Relaxed structures: VTi3C3N

In VTi3C3N, one N atom in 4 was replaced by O, P or As. All runs used one cell of 32 atoms, in which the atoms and the lattice relaxed.

VTi3C3N (R3m), relaxed in HSE06:
{"group": "R3m", "cell": {"a": 2.996, "c": 29.187}, "sites": [["C", "3a", 0, 0, 0.2505], ["C", "3a", 0, 0, 0.4977], ["C", "3a", 0, 0, 0.7515], ["N", "3a", 0, 0, 0.0007], ["Ti", "3a", 0, 0, 0.3778], ["Ti", "3a", 0, 0, 0.6243], ["Ti", "3a", 0, 0, 0.8727], ["V", "3a", 0, 0, 0.1249]]}

O substituting for N in VTi3C3N (R3m), 1 in 4, relaxed in r2SCAN:
{"group": "R3m", "cell": {"a": 6.035, "c": 29.419}, "sites": [["C", "3a", 0, 0, 0.2505], ["C", "3a", 0, 0, 0.4977], ["C", "3a", 0, 0, 0.7514], ["C", "9b", 0, 0.5, 0.4978], ["C", "9b", 0.0005, 0.5002, 0.7512], ["C", "9b", 0.1671, 0.3341, 0.5839], ["N", "9b", 0.0001, 0.5001, 0.0006], ["O", "3a", 0, 0, 0.0006], ["Ti", "3a", 0, 0, 0.377], ["Ti", "3a", 0, 0, 0.6249], ["Ti", "3a", 0, 0, 0.8733], ["Ti", "9b", 0.0066, 0.5033, 0.3787], ["Ti", "9b", 0.1672, 0.3343, 0.206], ["Ti", "9b", 0.1695, 0.3389, 0.9567], ["V", "3a", 0, 0, 0.1247], ["V", "9b", 0.0004, 0.5002, 0.1251]]}

O substituting for N in VTi3C3N (R3m), 1 in 4, relaxed in PBEsol:
{"group": "R3m", "cell": {"a": 5.988, "c": 29.223}, "sites": [["C", "3a", 0, 0, 0.2502], ["C", "3a", 0, 0, 0.4976], ["C", "3a", 0, 0, 0.7517], ["C", "9b", 0, 0.5, 0.4977], ["C", "9b", 0.0004, 0.5002, 0.7514], ["C", "9b", 0.167, 0.3339, 0.5837], ["N", "9b", 0.0001, 0.5001, 0.0007], ["O", "3a", 0, 0, 0.0007], ["Ti", "3a", 0, 0, 0.3767], ["Ti", "3a", 0, 0, 0.6251], ["Ti", "3a", 0, 0, 0.8735], ["Ti", "9b", 0.0064, 0.5032, 0.3782], ["Ti", "9b", 0.1671, 0.3342, 0.2063], ["Ti", "9b", 0.1694, 0.3388, 0.957], ["V", "3a", 0, 0, 0.1247], ["V", "9b", 0, 0.5, 0.1249]]}

O substituting for N in VTi3C3N (R3m), 1 in 4, relaxed in HSE06:
{"group": "R3m", "cell": {"a": 6.004, "c": 29.167}, "sites": [["C", "3a", 0, 0, 0.2505], ["C", "3a", 0, 0, 0.4977], ["C", "3a", 0, 0, 0.7516], ["C", "9b", 0.0003, 0.5002, 0.7513], ["C", "9b", 0.1667, 0.3333, 0.8311], ["C", "9b", 0.1671, 0.3342, 0.584], ["N", "9b", 0.0001, 0.5001, 0.0006], ["O", "3a", 0, 0, 0.0005], ["Ti", "3a", 0, 0, 0.3775], ["Ti", "3a", 0, 0, 0.6248], ["Ti", "3a", 0, 0, 0.8728], ["Ti", "9b", 0.0065, 0.5032, 0.3793], ["Ti", "9b", 0.1672, 0.3345, 0.2055], ["Ti", "9b", 0.1694, 0.3388, 0.9564], ["V", "3a", 0, 0, 0.1248], ["V", "9b", 0.0004, 0.5002, 0.1251]]}

P substituting for N in VTi3C3N (R3m), 1 in 4, relaxed in r2SCAN:
{"group": "R3m", "cell": {"a": 6.107, "c": 29.721}, "sites": [["C", "3a", 0, 0, 0.2478], ["C", "3a", 0, 0, 0.498], ["C", "3a", 0, 0, 0.7542], ["C", "9b", 0.0019, 0.501, 0.2496], ["C", "9b", 0.1668, 0.3337, 0.8312], ["C", "9b", 0.1678, 0.3355, 0.0855], ["N", "9b", 0.0001, 0.5, 0.0007], ["P", "3a", 0, 0, 0.0009], ["Ti", "3a", 0, 0, 0.3777], ["Ti", "3a", 0, 0, 0.6241], ["Ti", "3a", 0, 0, 0.8722], ["Ti", "9b", 0.0162, 0.5081, 0.3809], ["Ti", "9b", 0.168, 0.3359, 0.2052], ["Ti", "9b", 0.1743, 0.3487, 0.9543], ["V", "3a", 0, 0, 0.1258], ["V", "9b", 0.0039, 0.502, 0.1258]]}

P substituting for N in VTi3C3N (R3m), 1 in 4, relaxed in PBEsol:
{"group": "R3m", "cell": {"a": 6.06, "c": 29.504}, "sites": [["C", "3a", 0, 0, 0.2454], ["C", "3a", 0, 0, 0.5021], ["C", "3a", 0, 0, 0.7526], ["C", "9b", 0.0003, 0.5001, 0.5022], ["C", "9b", 0.0019, 0.5009, 0.2477], ["C", "9b", 0.1675, 0.335, 0.0839], ["N", "9b", 0.1667, 0.3334, 0.3326], ["P", "3a", 0, 0, 0.9991], ["Ti", "3a", 0, 0, 0.1276], ["Ti", "3a", 0, 0, 0.3757], ["Ti", "3a", 0, 0, 0.6226], ["Ti", "9b", 0.0026, 0.5013, 0.1279], ["Ti", "9b", 0.0161, 0.508, 0.3789], ["Ti", "9b", 0.1752, 0.3504, 0.9527], ["V", "3a", 0, 0, 0.8743], ["V", "9b", 0.1687, 0.3374, 0.2075]]}

P substituting for N in VTi3C3N (R3m), 1 in 4, relaxed in HSE06:
{"group": "R3m", "cell": {"a": 6.074, "c": 29.48}, "sites": [["C", "3a", 0, 0, 0.2456], ["C", "3a", 0, 0, 0.5021], ["C", "3a", 0, 0, 0.7522], ["C", "9b", 0.0004, 0.5002, 0.5022], ["C", "9b", 0.0023, 0.5011, 0.2478], ["C", "9b", 0.1676, 0.3353, 0.0836], ["N", "9b", 0.1667, 0.3334, 0.3327], ["P", "3a", 0, 0, 0.999], ["Ti", "3a", 0, 0, 0.1283], ["Ti", "3a", 0, 0, 0.3762], ["Ti", "3a", 0, 0, 0.6218], ["Ti", "9b", 0.0026, 0.5013, 0.1286], ["Ti", "9b", 0.015, 0.5075, 0.3793], ["Ti", "9b", 0.1747, 0.3494, 0.952], ["V", "3a", 0, 0, 0.8741], ["V", "9b", 0.1687, 0.3374, 0.2074]]}

As substituting for N in VTi3C3N (R3m), 1 in 4, relaxed in r2SCAN:
{"group": "R3m", "cell": {"a": 6.127, "c": 29.815}, "sites": [["As", "3a", 0, 0, 0.0009], ["C", "3a", 0, 0, 0.2471], ["C", "3a", 0, 0, 0.498], ["C", "3a", 0, 0, 0.7549], ["C", "9b", 0.0021, 0.501, 0.2494], ["C", "9b", 0.1669, 0.3338, 0.8312], ["C", "9b", 0.168, 0.3359, 0.0857], ["N", "9b", 0.1667, 0.3334, 0.334], ["Ti", "3a", 0, 0, 0.3775], ["Ti", "3a", 0, 0, 0.6243], ["Ti", "3a", 0, 0, 0.8719], ["Ti", "9b", 0.0198, 0.5099, 0.3821], ["Ti", "9b", 0.1684, 0.3368, 0.2048], ["Ti", "9b", 0.1759, 0.3518, 0.953], ["V", "3a", 0, 0, 0.1262], ["V", "9b", 0.005, 0.5025, 0.1262]]}

As substituting for N in VTi3C3N (R3m), 1 in 4, relaxed in PBEsol:
{"group": "R3m", "cell": {"a": 6.08, "c": 29.593}, "sites": [["As", "3a", 0, 0, 0.9991], ["C", "3a", 0, 0, 0.2446], ["C", "3a", 0, 0, 0.5021], ["C", "3a", 0, 0, 0.7533], ["C", "9b", 0.0003, 0.5002, 0.5022], ["C", "9b", 0.0022, 0.5011, 0.2475], ["C", "9b", 0.1676, 0.3351, 0.0841], ["N", "9b", 0, 0.5, 0.9993], ["Ti", "3a", 0, 0, 0.1279], ["Ti", "3a", 0, 0, 0.3755], ["Ti", "3a", 0, 0, 0.6228], ["Ti", "9b", 0.0036, 0.5018, 0.1283], ["Ti", "9b", 0.0195, 0.5098, 0.3802], ["Ti", "9b", 0.1771, 0.3543, 0.9514], ["V", "3a", 0, 0, 0.874], ["V", "9b", 0.1692, 0.3384, 0.2072]]}

As substituting for N in VTi3C3N (R3m), 1 in 4, relaxed in HSE06:
{"group": "R3m", "cell": {"a": 6.092, "c": 29.585}, "sites": [["As", "3a", 0, 0, 0.001], ["C", "3a", 0, 0, 0.2472], ["C", "3a", 0, 0, 0.498], ["C", "3a", 0, 0, 0.7551], ["C", "9b", 0.0022, 0.5011, 0.2495], ["C", "9b", 0.1669, 0.3338, 0.8312], ["C", "9b", 0.168, 0.336, 0.0858], ["N", "9b", 0.1667, 0.3334, 0.334], ["Ti", "3a", 0, 0, 0.378], ["Ti", "3a", 0, 0, 0.624], ["Ti", "3a", 0, 0, 0.8714], ["Ti", "9b", 0.0194, 0.5097, 0.3825], ["Ti", "9b", 0.1684, 0.3368, 0.2044], ["Ti", "9b", 0.1757, 0.3514, 0.9528], ["V", "3a", 0, 0, 0.1262], ["V", "9b", 0.0051, 0.5026, 0.1262]]}
